Orthorhombic Na3BaSr2AsSb2 from first principles

This crystal was derived from Na3Ba3AsSb2 (P-62m) by replacing 66.7% of the Ba by Sr in an ordered pattern.

Method
HSE06: hybrid DFT (VASP), gave the structure
r2SCAN: meta-GGA DFT (VASP), relaxed for itself
PET-MAD-S 1.6: machine-learned potential, relaxed for itself

Computing times, on virtual CPUs of a shared Intel Xeon server
Method | k-points | One run
HSE06 (VASP) | 2×2×3 | 4.8 min on 4 CPUs
r2SCAN (VASP) | 3×3×5 | 5.4 min on 1 CPU
mBJ (VASP) | 3×3×5 | 4.5 min on 1 CPU
MS0 (VASP) | 3×3×5 | 6.3 min on 1 CPU
DD-r2SCANH (VASP) | 2×2×3 | 2.6 min on 6 CPUs
PET-MAD-S 1.6 | n/a | under 1 s on 1 CPU
One run is the wall time to compute the 9-atom cell from scratch, at fixed geometry with those k-points, plus any analysis of its bands, orbitals and charges, which differs between methods. One run of DD-r2SCANH (VASP) leaves out the run for its permittivity. Semilocal runs correct the energies, forces and stresses of HSE06 (VASP) for a coarse k-mesh, and a single run's time leaves them out.

Spin-orbit coupling is left out of the properties listed below, though the crystal holds Sb. The HSE06 k-mesh is coarse, which can put its gap about 0.05 eV off.

Structure
data_Na3BaSr2AsSb2
_symmetry_space_group_name_H-M 'Amm2'
_symmetry_Int_Tables_number 38
_cell_length_a 4.846
_cell_length_b 14.381
_cell_length_c 8.158
_cell_angle_alpha 90
_cell_angle_beta 90
_cell_angle_gamma 90
loop_
_atom_site_label
_atom_site_fract_x
_atom_site_fract_y
_atom_site_fract_z
Na1 0 0.1174 0.1149
Na2 0 0 0.7658
As1 0.5 0 0.992
Sb1 0 0.3288 0.0023
Sr1 0.5 0.2997 0.3009
Ba1 0.5 0 0.4059

Properties
Method | Band gap (eV) | Formation energy (eV/atom) | Volume per atom (Å³) | Bulk modulus (GPa)
HSE06 | 1.56 | −0.965 | 31.58 | n/a
r2SCAN | 1.41 | −1.043 | 31.63 | n/a
PET-MAD-S 1.6 | n/a | −1.061 | 31.46 | 30

In HSE06 the gap is direct; the valence edge is mainly Sb p; the conduction edge is mainly Na s, Sb s and As s. PBEsol+D3(BJ) in the program Quantum ESPRESSO disagrees on the band gap, giving 0.86 eV. Local-orbital WC in the program SIESTA disagrees on the band gap, giving 0.93 eV.

Stability
At 0 K, PET-MAD-S 1.6 finds no imaginary vibration in a supercell of 72 atoms.